Relaxed structures: Pd3S2

In Pd3S2, every Pd atom was replaced by Ni, Cu or Pt. Each began in the structure of Pd3S2, and the atoms and the lattice relaxed within its symmetry.

Pd3S2 (R32), relaxed in r2SCAN-L (VASP):
{"group": "R32", "cell": {"a": 6.216, "c": 7.869}, "sites": [["Pd", "9d", 0, 0.7425, 0], ["S", "6c", 0, 0, 0.2416]]}

Pd3S2 (R32), relaxed in HSE06 (our DFT code):
{"group": "R32", "cell": {"a": 6.158, "c": 7.8}, "sites": [["Pd", "9d", 0, 0.7422, 0], ["S", "6c", 0, 0, 0.235]]}

Pd3S2 (R32), relaxed in HISS (our DFT code):
{"group": "R32", "cell": {"a": 6.147, "c": 7.798}, "sites": [["Pd", "9d", 0, 0.7421, 0], ["S", "6c", 0, 0, 0.2318]]}

Ni3S2 (R32), relaxed in r2SCAN-L (VASP):
{"group": "R32", "cell": {"a": 5.709, "c": 7.096}, "sites": [["Ni", "9d", 0, 0.7447, 0], ["S", "6c", 0, 0, 0.246]]}

Ni3S2 (R32), relaxed in HSE06 (our DFT code):
{"group": "R32", "cell": {"a": 5.675, "c": 7.043}, "sites": [["Ni", "9d", 0, 0.7454, 0], ["S", "6c", 0, 0, 0.2409]]}

Ni3S2 (R32), relaxed in HISS (our DFT code):
{"group": "R32", "cell": {"a": 5.654, "c": 7.042}, "sites": [["Ni", "9d", 0, 0.745, 0], ["S", "6c", 0, 0, 0.2369]]}

Cu3S2 (R32), relaxed in r2SCAN-L (VASP):
{"group": "R32", "cell": {"a": 5.942, "c": 7.502}, "sites": [["Cu", "9d", 0, 0.7408, 0], ["S", "6c", 0, 0, 0.2502]]}

Cu3S2 (R32), relaxed in HSE06 (our DFT code):
{"group": "R32", "cell": {"a": 5.925, "c": 7.717}, "sites": [["Cu", "9d", 0, 0.7347, 0], ["S", "6c", 0, 0, 0.2404]]}

Cu3S2 (R32), relaxed in HISS (our DFT code):
{"group": "R32", "cell": {"a": 5.908, "c": 7.716}, "sites": [["Cu", "9d", 0, 0.7331, 0], ["S", "6c", 0, 0, 0.2387]]}

Pt3S2 (R32), unstable to distortion according to a learned potential, relaxed in PBEsol (our DFT code):
{"group": "R32", "cell": {"a": 6.104, "c": 7.788}, "sites": [["Pt", "9d", 0, 0.7425, 0], ["S", "6c", 0, 0, 0.2557]]}

Pt3S2 (R32), unstable to distortion according to a learned potential, relaxed in LDA (GPAW):
{"group": "R32", "cell": {"a": 6.061, "c": 7.728}, "sites": [["Pt", "9d", 0, 0.7429, 0], ["S", "6c", 0, 0, 0.2571]]}

Pt3S2 (R32), unstable to distortion according to a learned potential, relaxed in r2SCAN-L (VASP):
{"group": "R32", "cell": {"a": 6.202, "c": 7.898}, "sites": [["Pt", "9d", 0, 0.744, 0], ["S", "6c", 0, 0, 0.2586]]}

Pt3S2 (R32), unstable to distortion according to a learned potential, relaxed in HSE06 (our DFT code):
{"group": "R32", "cell": {"a": 6.119, "c": 7.802}, "sites": [["Pt", "9d", 0, 0.7429, 0], ["S", "6c", 0, 0, 0.2525]]}

Pt3S2 (R32), unstable to distortion according to a learned potential, relaxed in HISS (our DFT code):
{"group": "R32", "cell": {"a": 6.085, "c": 7.779}, "sites": [["Pt", "9d", 0, 0.7438, 0], ["S", "6c", 0, 0, 0.2539]]}

Cu3S2 (R32), held on the lattice of Pd3S2, relaxed in r2SCAN-L (VASP):
{"group": "R32", "cell": {"a": 6.216, "c": 7.869}, "sites": [["Cu", "9d", 0, 0.7262, 0], ["S", "6c", 0, 0, 0.2332]]}

Cu3S2 (R32), held on the lattice of Pd3S2, relaxed in HSE06 (our DFT code):
{"group": "R32", "cell": {"a": 6.159, "c": 7.801}, "sites": [["Cu", "9d", 0, 0.7276, 0], ["S", "6c", 0, 0, 0.2335]]}

Cu3S2 (R32), held on the lattice of Pd3S2, relaxed in HISS (our DFT code):
{"group": "R32", "cell": {"a": 6.149, "c": 7.798}, "sites": [["Cu", "9d", 0, 0.7257, 0], ["S", "6c", 0, 0, 0.2321]]}
